Relaxed structures: Mg3Pb4S7

One point defect at a time was put into Mg3Pb4S7: Mg vacancy (site 1 of 2); S vacancy (site 2 of 4); S vacancy (site 4 of 4). The perfect cell has 42 atoms. Its lattice was held, and the atoms relaxed.

A neutral Mg vacancy (site 1 of 2) in Mg3Pb4S7 (R-3m), 42-atom cell, relaxed in r2SCAN:
41
Lattice="0 -6.8607 0 -5.9416 -3.4304 0 1.9805 -1.1435 -23.3587" pbc="T T T"
Pb -3.962 -9.171 -21.447
Pb -1.96 -5.705 -21.447
Pb -0.02 -2.275 -21.448
S -3.961 -6.861 -19.896
S 0 -6.861 -19.715
S -1.981 -3.43 -19.715
Pb -2.022 -7.98 -17.667
Pb -3.961 -4.622 -17.666
Pb 0.041 -4.55 -17.666
S -3.962 -9.299 -16.051
S -1.85 -5.641 -16.051
S -0.132 -2.211 -16.05
Mg 0 -6.861 -14.417
Mg -1.98 -3.431 -14.417
S -1.825 -8.094 -13.07
S -0.155 -4.664 -13.07
S -3.961 -4.395 -13.07
Mg -3.961 -9.065 -11.8
Mg -2.052 -5.759 -11.8
Mg 0.072 -2.328 -11.8
S -3.961 -6.861 -10.268
S 0 -6.861 -10.152
S -1.98 -3.43 -10.152
Mg -1.956 -8.018 -8.86
Mg -0.025 -4.589 -8.86
Mg -3.96 -4.544 -8.86
S -3.961 -9.12 -7.371
S -2.005 -5.731 -7.371
S 0.024 -2.301 -7.371
Pb -3.961 -6.861 -5.538
Pb 0 -6.861 -5.531
Pb -1.98 -3.43 -5.531
S -1.978 -8.006 -3.699
S -3.961 -4.571 -3.699
S -0.002 -4.575 -3.699
Pb -3.961 -9.148 -1.822
Pb -1.98 -5.717 -1.822
Pb -0.001 -2.286 -1.818
S -3.978 -6.851 -0.073
S -1.964 -3.421 -0.073
S 0 -0.019 -0.073

A neutral Mg vacancy (site 1 of 2) in Mg3Pb4S7 (R-3m), 42-atom cell, relaxed in PBEsol:
41
Lattice="0 -6.8081 0 -5.896 -3.404 0 1.9653 -1.1347 -23.1013" pbc="T T T"
Pb -3.931 -9.096 -21.219
Pb -1.95 -5.664 -21.219
Pb -0.015 -2.26 -21.218
S -3.931 -6.808 -19.617
S 0 -6.808 -19.475
S -1.966 -3.404 -19.475
Pb -2.003 -7.921 -17.509
Pb -3.931 -4.583 -17.508
Pb 0.038 -4.516 -17.508
S -3.931 -9.212 -15.883
S -1.849 -5.606 -15.883
S -0.116 -2.202 -15.883
Mg 0 -6.808 -14.299
Mg -1.965 -3.404 -14.299
S -1.825 -8.024 -12.948
S -0.14 -4.62 -12.948
S -3.931 -4.376 -12.948
Mg -3.931 -9.004 -11.679
Mg -2.029 -5.71 -11.679
Mg 0.064 -2.306 -11.68
S -3.931 -6.808 -10.143
S 0 -6.808 -10.057
S -1.965 -3.404 -10.057
Mg -1.946 -7.954 -8.759
Mg -0.021 -4.551 -8.759
Mg -3.931 -4.515 -8.759
S -3.931 -9.056 -7.282
S -1.984 -5.684 -7.282
S 0.018 -2.28 -7.284
Pb -3.932 -6.808 -5.462
Pb 0 -6.809 -5.465
Pb -1.965 -3.404 -5.465
S -1.964 -7.944 -3.636
S -3.93 -4.537 -3.635
S -0.001 -4.54 -3.635
Pb -3.93 -9.078 -1.796
Pb -1.965 -5.674 -1.796
Pb 0 -2.269 -1.796
S -3.941 -6.802 -0.034
S -1.954 -3.398 -0.034
S 0.001 -0.012 -0.034

A neutral S vacancy (site 2 of 4) in Mg3Pb4S7 (R-3m), 42-atom cell, relaxed in r2SCAN:
41
Lattice="0 -6.8607 0 -5.9416 -3.4304 0 1.9805 -1.1435 -23.3587" pbc="T T T"
S -3.961 -11.394 -23.307
S -1.945 -8.024 -23.309
S -0.035 -4.594 -23.307
Pb -3.961 -9.056 -21.475
Pb -2.06 -5.763 -21.475
Pb 0.08 -2.333 -21.475
S 0 -6.861 -19.655
S -1.98 -3.431 -19.655
Pb -2.065 -7.955 -17.905
Pb -3.961 -4.672 -17.906
Pb 0.085 -4.525 -17.906
S -3.961 -9.184 -16
S -1.949 -5.699 -16
S -0.031 -2.269 -16
Mg -3.961 -6.861 -14.586
Mg 0 -6.861 -14.607
Mg -1.981 -3.43 -14.607
S -1.987 -8 -13.147
S -3.961 -4.581 -13.148
S 0.006 -4.57 -13.148
Mg -3.961 -9.146 -11.692
Mg -1.982 -5.718 -11.692
Mg 0.002 -2.288 -11.692
S -3.961 -6.861 -10.242
S 0 -6.861 -10.249
S -1.98 -3.43 -10.249
Mg -1.98 -8.004 -8.784
Mg -3.961 -4.574 -8.784
Mg 0 -4.573 -8.784
S -3.961 -9.149 -7.399
S -1.98 -5.717 -7.399
S -0.001 -2.286 -7.396
Pb -3.96 -6.862 -5.498
Pb 0 -6.859 -5.498
Pb -1.982 -3.431 -5.498
S -1.975 -8.008 -3.657
S -3.968 -4.578 -3.657
S 0 -4.566 -3.657
Pb -3.961 -9.148 -1.838
Pb -1.981 -5.717 -1.838
Pb 0 -2.287 -1.756

A neutral S vacancy (site 2 of 4) in Mg3Pb4S7 (R-3m), 42-atom cell, relaxed in PBEsol:
41
Lattice="0 -6.8081 0 -5.896 -3.404 0 1.9653 -1.1347 -23.1013" pbc="T T T"
S -3.931 -11.299 -23.045
S -1.924 -7.967 -23.046
S -0.042 -4.563 -23.045
Pb -3.931 -8.99 -21.237
Pb -2.041 -5.717 -21.237
Pb 0.076 -2.313 -21.237
S 0 -6.808 -19.445
S -1.965 -3.404 -19.445
Pb -2.054 -7.892 -17.723
Pb -3.931 -4.641 -17.723
Pb 0.089 -4.488 -17.723
S -3.931 -9.116 -15.843
S -1.932 -5.654 -15.843
S -0.033 -2.25 -15.842
Mg 0 -6.808 -14.453
Mg -1.965 -3.404 -14.453
Mg -3.931 -6.808 -14.446
S -1.971 -7.94 -13.01
S -3.93 -4.545 -13.01
S 0.005 -4.536 -13.01
Mg -3.931 -9.076 -11.564
Mg -1.967 -5.674 -11.564
Mg 0.002 -2.27 -11.564
S -3.931 -6.808 -10.126
S 0 -6.809 -10.132
S -1.965 -3.404 -10.132
Mg -1.965 -7.943 -8.677
Mg -3.932 -4.539 -8.677
Mg 0 -4.538 -8.677
S -3.931 -9.078 -7.306
S -1.965 -5.673 -7.306
S -0.001 -2.269 -7.301
Pb -3.928 -6.81 -5.427
Pb 0 -6.805 -5.427
Pb -1.968 -3.406 -5.427
S -1.956 -7.948 -3.609
S -3.94 -4.544 -3.609
S 0 -4.528 -3.609
Pb -3.931 -9.078 -1.813
Pb -1.965 -5.673 -1.813
Pb 0 -2.269 -1.729

A neutral S vacancy (site 4 of 4) in Mg3Pb4S7 (R-3m), 42-atom cell, relaxed in r2SCAN:
41
Lattice="0 -6.8607 0 -5.9416 -3.4304 0 1.9805 -1.1435 -23.3587" pbc="T T T"
S 0.005 -4.57 -23.355
S 1.98 -1.149 -23.355
S -1.985 -8.002 -23.305
Pb -3.968 -9.153 -21.518
Pb -1.98 -5.709 -21.518
Pb 0.005 -2.29 -21.518
S -3.955 -6.864 -19.587
S -0.007 -6.864 -19.546
S -1.982 -3.423 -19.546
Pb -1.988 -8 -17.867
Pb -3.962 -4.58 -17.873
Pb 0.004 -4.57 -17.873
S -3.965 -9.171 -15.788
S -1.963 -5.702 -15.788
S -0.017 -2.277 -15.789
Mg -0.004 -6.862 -14.707
Mg -1.982 -3.426 -14.707
Mg -3.962 -6.86 -14.583
S -2.132 -7.917 -12.957
S -3.96 -4.756 -12.949
S 0.159 -4.484 -12.949
Mg -3.961 -9.426 -11.824
Mg -1.739 -5.579 -11.824
Mg -0.239 -2.149 -11.822
S -0.003 -6.86 -10.298
S -1.982 -3.429 -10.298
Mg -1.765 -8.129 -8.66
Mg -0.214 -4.699 -8.662
Mg -3.96 -4.326 -8.662
S -3.961 -8.952 -7.679
S -2.15 -5.815 -7.679
S 0.173 -2.387 -7.682
Pb -3.96 -6.862 -5.518
Pb -0.001 -6.862 -5.437
Pb -1.979 -3.429 -5.437
S -1.94 -8.028 -3.798
S -0.041 -4.6 -3.805
S -3.959 -4.525 -3.805
Pb -3.961 -9.137 -1.791
Pb -1.99 -5.722 -1.791
Pb 0.012 -2.294 -1.793

A neutral S vacancy (site 4 of 4) in Mg3Pb4S7 (R-3m), 42-atom cell, relaxed in PBEsol:
41
Lattice="0 -6.8081 0 -5.896 -3.404 0 1.9653 -1.1347 -23.1013" pbc="T T T"
S -1.97 -7.94 -23.054
Pb -3.938 -9.084 -21.287
Pb -1.964 -5.663 -21.287
Pb 0.005 -2.273 -21.287
S -3.924 -6.812 -19.398
S -0.007 -6.812 -19.361
S -1.965 -3.396 -19.361
Pb -1.971 -7.939 -17.678
Pb -3.931 -4.544 -17.687
Pb 0.005 -4.536 -17.687
S -3.934 -9.102 -15.646
S -1.946 -5.659 -15.646
S -0.017 -2.26 -15.648
Mg -3.93 -6.808 -14.465
Mg -0.003 -6.81 -14.532
Mg -1.965 -3.401 -14.532
S -2.114 -7.857 -12.834
S -3.93 -4.716 -12.829
S 0.153 -4.451 -12.829
Mg -3.93 -9.336 -11.686
Mg -1.741 -5.544 -11.686
Mg -0.223 -2.141 -11.684
S -0.002 -6.807 -10.171
S -1.967 -3.403 -10.171
Mg -1.762 -8.06 -8.554
Mg -0.203 -4.657 -8.555
Mg -3.93 -4.304 -8.555
S 0.166 -2.365 -7.555
S -3.931 -8.888 -7.55
S -2.13 -5.768 -7.55
Pb -3.932 -6.807 -5.406
Pb 0 -6.809 -5.388
Pb -1.964 -3.403 -5.388
S -1.926 -7.965 -3.729
S -0.041 -4.565 -3.729
S -3.929 -4.49 -3.729
Pb -3.931 -9.064 -1.774
Pb -1.977 -5.68 -1.774
Pb 0.012 -2.276 -1.778
S -1.961 -3.401 0
S 0 -0.005 0
